Relaxed structures: Al4C2Si

Films of Al4C2Si with (11-20) faces were cut to different thicknesses. Each has the bulk's composition, and bare surfaces. Indices refer to the conventional cell of the ordered crystal (R-3m). The in-plane lattice was held at the bulk's, and all atoms relaxed.

The (11-20) surface of Al4C2Si (R-3m), 3.6 Å film, relaxed in PBE:
14
Lattice="9.368 0.0012 0 -1.3494 6.0069 0 0 0 14.7776" pbc="T T F"
Si -0.675 3.003 6.188
C 2.991 1.831 6.621
C 5.027 4.177 6.621
Al 5.029 2.266 6.708
Al 2.99 3.742 6.708
Al 1.093 1.411 6.813
Al 6.926 4.597 6.813
Al 7.601 1.594 7.965
Al 0.418 4.414 7.965
Al 3.665 0.739 8.07
Al 4.354 5.269 8.07
C 5.702 1.173 8.156
C 2.317 4.835 8.156
Si 0 0 8.59

The (11-20) surface of Al4C2Si (R-3m), 5.3 Å film, relaxed in PBE:
21
Lattice="9.368 0.0012 0 -1.3494 6.0069 0 0 0 16.5552" pbc="T T F"
Si -0.675 3.003 6.174
Al 1.159 1.451 6.435
Al 6.86 4.557 6.435
C 3.051 1.799 6.572
C 4.968 4.209 6.572
Al 4.994 2.227 6.749
Al 3.024 3.781 6.749
Si 0 0 8.278
Al 3.385 0.745 8.278
C 5.756 1.225 8.278
Al 7.654 1.938 8.278
Al 0.365 4.07 8.278
C 2.262 4.783 8.278
Al 4.634 5.263 8.278
Al 4.994 2.227 9.806
Al 3.024 3.781 9.806
C 3.051 1.799 9.983
C 4.968 4.209 9.983
Al 1.159 1.451 10.12
Al 6.86 4.557 10.12
Si -0.675 3.003 10.381

The (11-20) surface of Al4C2Si (R-3m), 7.1 Å film, relaxed in PBE:
28
Lattice="9.368 0.0012 0 -1.3494 6.0069 0 0 0 18.3329" pbc="T T F"
Si -0.675 3.003 5.978
Al 1.144 1.474 6.5
Al 6.874 4.534 6.5
C 3.035 1.811 6.658
C 4.984 4.197 6.658
Al 4.977 2.222 6.776
Al 3.042 3.786 6.776
Al 7.665 1.835 8.021
Al 0.354 4.173 8.021
Si 0 0 8.175
C 5.759 1.235 8.278
C 2.259 4.773 8.278
Al 3.421 0.761 8.351
Al 4.597 5.247 8.351
Al 5.272 2.243 9.982
Al 2.747 3.765 9.982
C 2.934 1.77 10.055
C 5.085 4.238 10.055
Si -0.675 3.003 10.158
Al 1.028 1.17 10.312
Al 6.99 4.838 10.312
Al 3.717 0.783 11.557
Al 4.302 5.225 11.557
C 5.658 1.193 11.675
C 2.36 4.815 11.675
Al 7.549 1.531 11.833
Al 0.47 4.477 11.833
Si 0 0 12.355

The (11-20) surface of Al4C2Si (R-3m), 8.9 Å film, relaxed in PBE:
35
Lattice="9.368 0.0012 0 -1.3494 6.0069 0 0 0 20.1105" pbc="T T F"
Si -0.675 3.003 6.019
Al 1.184 1.469 6.391
Al 6.834 4.54 6.391
C 3.062 1.794 6.635
C 4.956 4.215 6.635
Al 4.99 2.24 6.785
Al 3.029 3.768 6.785
Si 0 0 8.052
Al 7.623 1.846 8.068
Al 0.396 4.162 8.068
Al 3.474 0.761 8.339
C 5.72 1.244 8.325
C 2.298 4.764 8.325
Al 4.545 5.247 8.339
Al 1.062 1.238 10.055
C 2.99 1.729 10.055
Al 5.18 2.216 10.055
Si -0.675 3.003 10.055
Al 2.839 3.792 10.055
C 5.029 4.28 10.055
Al 6.956 4.77 10.055
Al 3.474 0.761 11.771
C 5.72 1.244 11.786
C 2.298 4.764 11.786
Al 4.545 5.247 11.771
Al 7.623 1.846 12.043
Al 0.396 4.162 12.043
Si 0 0 12.058
Al 4.99 2.24 13.325
Al 3.029 3.768 13.325
C 3.062 1.794 13.475
C 4.956 4.215 13.475
Al 1.184 1.469 13.719
Al 6.834 4.54 13.719
Si -0.675 3.003 14.092
